Relaxed structures: Cu2Al2STe3

In Cu2Al2STe3, one Te atom in 12 (site 1 of 2) was replaced by Cl, As or Br. All runs used one cell of 32 atoms, in which the atoms and the lattice relaxed.

Cl substituting for Te (site 1 of 2) in Cu2Al2STe3 (C2), 1 in 12, relaxed in r2SCAN:
32
Lattice="2.6064 5.8853 -5.2929 2.6064 -5.8853 -5.2929 -12.8521 0 0.0435" pbc="T T T"
Cu 3.325 -0.002 -9.699
Te -5.011 1.307 -9.313
Al -0.718 -0.28 -8.528
S -2.542 -1.567 -8.007
S -8.922 1.343 -7.889
Al 2.092 -3.217 -7.306
Al -4.316 -0.252 -7.321
Al 2.121 2.64 -7.319
Te -6.377 -1.662 -6.553
Te 0.012 1.29 -6.562
Te -6.407 4.25 -6.556
Cu -1.563 -2.592 -6.314
Cu -8.339 -0.024 -6.114
Cu -1.906 2.923 -6.086
Cl -3.82 -5.056 -5.271
Te 2.606 -1.589 -5.293
Te -3.82 1.334 -5.271
Te 2.606 4.282 -5.293
Cu -5.733 2.923 -4.456
Cu 0.699 -0.024 -4.428
Cu -6.077 -2.592 -4.229
Te -1.262 -1.662 -3.989
Te -7.651 1.29 -3.98
Te -1.232 4.25 -3.987
Al -9.731 -3.217 -3.237
Al -3.323 -0.252 -3.221
Al -9.76 2.64 -3.224
S 1.283 1.343 -2.653
S -5.097 -1.567 -2.535
Al -6.921 -0.28 -2.015
Te -2.628 1.307 -1.229
Cu -10.964 -0.002 -0.844

Cl substituting for Te (site 1 of 2) in Cu2Al2STe3 (C2), 1 in 12, relaxed in PBEsol:
32
Lattice="2.5876 5.8364 -5.2555 2.5876 -5.8364 -5.2555 -12.7868 0 0.0299" pbc="T T T"
Cu 3.303 0.002 -9.621
Te -4.987 1.293 -9.284
Al -0.725 -0.292 -8.469
S -2.55 -1.587 -7.966
S -8.878 1.304 -7.845
Al -4.308 -0.248 -7.277
Al 2.105 2.614 -7.266
Al 2.069 -3.19 -7.247
Te -6.371 -1.643 -6.501
Te -0.003 1.275 -6.5
Te -6.399 4.213 -6.5
Cu -1.541 -2.552 -6.287
Cu -8.305 -0.016 -6.089
Cu -1.9 2.898 -6.049
Te 2.588 -1.541 -5.256
Te 2.588 4.275 -5.256
Cl -3.806 -5.002 -5.241
Te -3.806 1.352 -5.241
Cu 0.694 -0.016 -4.393
Cu -5.712 2.898 -4.432
Cu -6.07 -2.552 -4.194
Te -1.24 -1.643 -3.98
Te -7.608 1.275 -3.981
Te -1.212 4.213 -3.981
Al -9.68 -3.19 -3.234
Al -3.304 -0.248 -3.204
Al -9.717 2.614 -3.215
S 1.266 1.304 -2.636
S -5.061 -1.587 -2.515
Al -6.886 -0.292 -2.012
Te -2.625 1.293 -1.197
Cu -10.915 0.002 -0.86

As substituting for Te (site 1 of 2) in Cu2Al2STe3 (C2), 1 in 12, relaxed in r2SCAN:
32
Lattice="2.5792 5.8304 -5.2214 2.5792 -5.8304 -5.2214 -12.8614 0 -0.0283" pbc="T T T"
Cu 3.269 0.004 -9.59
Te -5.04 1.298 -9.232
Al -0.816 -0.16 -8.585
S -8.963 1.343 -7.854
S -2.535 -1.568 -7.84
Al 2.019 -3.18 -7.252
Al -4.346 -0.286 -7.266
Al 2.066 2.639 -7.248
Te -6.43 -1.64 -6.478
Te -0.026 1.28 -6.511
Te -6.426 4.232 -6.488
Cu -8.377 -0.006 -6.079
Cu -1.952 2.925 -6.097
Cu -2.162 -3.019 -6.033
As -3.851 -4.509 -5.236
Te 2.579 -1.588 -5.221
Te -3.851 1.333 -5.236
Te 2.579 4.255 -5.221
Cu -5.541 -3.019 -4.438
Cu 0.674 -0.006 -4.392
Cu -5.75 2.925 -4.374
Te -1.273 -1.64 -3.993
Te -7.677 1.28 -3.96
Te -1.277 4.232 -3.984
Al -9.722 -3.18 -3.219
Al -3.357 -0.286 -3.205
Al -9.769 2.639 -3.224
S -5.168 -1.568 -2.632
S 1.26 1.343 -2.617
Al -6.887 -0.16 -1.886
Te -2.663 1.298 -1.239
Cu -10.972 0.004 -0.881

As substituting for Te (site 1 of 2) in Cu2Al2STe3 (C2), 1 in 12, relaxed in PBEsol:
32
Lattice="2.5635 5.7603 -5.1886 2.5635 -5.7603 -5.1886 -12.8168 0 -0.0448" pbc="T T T"
Cu 3.244 0.005 -9.529
Te -5.028 1.281 -9.205
Al -0.83 -0.147 -8.55
S -2.531 -1.582 -7.801
S -8.948 1.29 -7.82
Al 2.007 -3.151 -7.209
Al -4.341 -0.291 -7.229
Al 2.044 2.601 -7.201
Te -0.052 1.26 -6.451
Te -6.429 -1.625 -6.425
Te -6.42 4.181 -6.442
Cu -8.358 -0.005 -6.061
Cu -1.958 2.895 -6.066
Cu -2.134 -2.962 -6.021
As -3.845 -4.397 -5.211
Te 2.564 -1.544 -5.189
Te -3.845 1.342 -5.211
Te 2.564 4.231 -5.189
Cu -5.556 -2.962 -4.401
Cu 0.668 -0.005 -4.361
Cu -5.732 2.895 -4.355
Te -1.26 -1.625 -3.997
Te -7.637 1.26 -3.97
Te -1.27 4.181 -3.98
Al -9.697 -3.151 -3.213
Al -3.349 -0.291 -3.192
Al -9.734 2.601 -3.221
S -5.159 -1.582 -2.621
S 1.259 1.29 -2.602
Al -6.86 -0.147 -1.872
Te -2.662 1.281 -1.217
Cu -10.934 0.005 -0.893

Br substituting for Te (site 1 of 2) in Cu2Al2STe3 (C2), 1 in 12, relaxed in r2SCAN:
32
Lattice="2.591 5.8534 -5.3178 2.591 -5.8534 -5.3178 -12.8592 0 0.0022" pbc="T T T"
Cu 3.278 -0.008 -9.764
Te -5.05 1.278 -9.369
Al -0.768 -0.24 -8.485
S -2.578 -1.589 -8.025
S 3.895 1.334 -7.998
Al 2.068 -3.198 -7.35
Al -4.346 -0.262 -7.365
Al 2.095 2.622 -7.342
Te -6.41 -1.676 -6.62
Te -6.396 4.246 -6.646
Te 0.004 1.296 -6.508
Cu -1.685 -2.675 -6.309
Cu -8.379 -0.037 -6.232
Cu -1.936 2.942 -6.119
Br -3.839 -4.811 -5.317
Te 2.591 -1.595 -5.318
Te -3.839 1.324 -5.317
Te 2.591 4.263 -5.318
Cu -5.741 2.942 -4.514
Cu 0.702 -0.037 -4.401
Cu -5.992 -2.675 -4.325
Te -7.682 1.296 -4.125
Te -1.267 -1.676 -4.014
Te -1.281 4.246 -3.987
Al -9.746 -3.198 -3.283
Al -3.331 -0.262 -3.269
Al -9.772 2.622 -3.291
S -5.099 -1.589 -2.609
S -11.572 1.334 -2.635
Al -6.909 -0.24 -2.149
Te -2.627 1.278 -1.265
Cu -10.955 -0.008 -0.869

Br substituting for Te (site 1 of 2) in Cu2Al2STe3 (C2), 1 in 12, relaxed in PBEsol:
32
Lattice="2.579 5.8171 -5.2685 2.579 -5.8171 -5.2685 -12.7967 0 0.0037" pbc="T T T"
Cu 3.276 0 -9.661
Te -5.018 1.275 -9.309
Al -0.754 -0.285 -8.422
S -2.578 -1.607 -7.97
S -8.91 1.3 -7.911
Al 2.056 -3.175 -7.275
Al -4.334 -0.261 -7.301
Al 2.089 2.608 -7.283
Te -6.4 -1.651 -6.531
Te -0.008 1.281 -6.467
Te -6.395 4.211 -6.546
Cu -1.652 -2.635 -6.271
Cu -8.335 -0.019 -6.16
Cu -1.923 2.904 -6.069
Br -3.819 -4.753 -5.267
Te 2.579 -1.543 -5.268
Te -3.819 1.341 -5.267
Te 2.579 4.261 -5.268
Cu -5.716 2.904 -4.464
Cu 0.696 -0.019 -4.373
Cu -5.987 -2.635 -4.262
Te -7.631 1.281 -4.066
Te -1.239 -1.651 -4.002
Te -1.243 4.211 -3.988
Al -9.695 -3.175 -3.258
Al -9.728 2.608 -3.25
Al -3.305 -0.261 -3.232
S -5.061 -1.607 -2.563
S 1.271 1.3 -2.623
Al -6.885 -0.285 -2.111
Te -2.62 1.275 -1.224
Cu -10.915 0 -0.872
